Monoclinic Cs2Sn2O5 from first principles

This crystal was derived from K2Ti2O5 (C2/m) by replacing Ti by Sn, then replacing K by Cs.

How was it computed?
We optimised the atoms and lattice with plane-wave r2SCAN in VASP, keeping the symmetry. We then ran the hybrid HSE06 (VASP) on the result. For comparison we relaxed it with PBEsol (VASP) and the machine-learned potential MACE-MPA-0.

Computing times, on virtual CPUs of a shared Intel Xeon server
Method | k-points | One run
r2SCAN (VASP) | 7×7×4 | not given
r2SCAN (GPAW) | 7×7×4 | 12 min on 8 CPUs
PBEsol (VASP) | 7×7×4 | not given
mBJ (VASP) | 7×7×4 | not given
HSE06 (VASP) | 4×4×2 | not given
MACE-MPA-0 | n/a | under 1 s on 1 CPU
One run is the wall time to compute the 9-atom cell from scratch, at fixed geometry with those k-points, plus any analysis of its bands, orbitals and charges, which differs between methods.

Where are the atoms?
The crystal is monoclinic (C2/m). Its primitive cell in extended XYZ format, in Å:
9
Lattice="5.8398 -2.0047 -0.0449 5.8398 2.0047 -0.0449 -1.2299 0 7.7332" pbc="T T T"
O 0 0 0
O 0.627 0 5.051
O 9.822 0 2.592
O 3.685 0 0.167
O 6.764 0 7.476
Cs 3.799 0 4.885
Cs 6.65 0 2.758
Sn 0.588 0 6.962
Sn 9.861 0 0.681

Sn has 5 O at 1.91 to 2.11 Å.

What is known of its stability?
At 0 K, MACE-MPA-0 finds it unstable, with imaginary vibration at the zone centre (down to 61i cm⁻¹).

What does the calculation predict?
Property | r2SCAN | HSE06 | PBEsol | MACE-MPA-0
Band gap (eV) | 2.05 | 3.06 | 1.46 | n/a
Formation energy (eV/atom) | −1.714 | n/a | −1.608 | −1.662
Volume per atom (Å³) | 20.09 | n/a | 19.81 | 21.06
Bulk modulus (GPa) | n/a | n/a | n/a | 46
Harmonic-mean electron mass (m_e) | 0.367 | n/a | 0.335 | n/a

In r2SCAN the gap is nearly direct; the valence edge is mainly O p; the conduction edge is mainly Sn s, O p and O s. mBJ in the program VASP disagrees on the harmonic-mean electron mass, giving 0.473 m_e.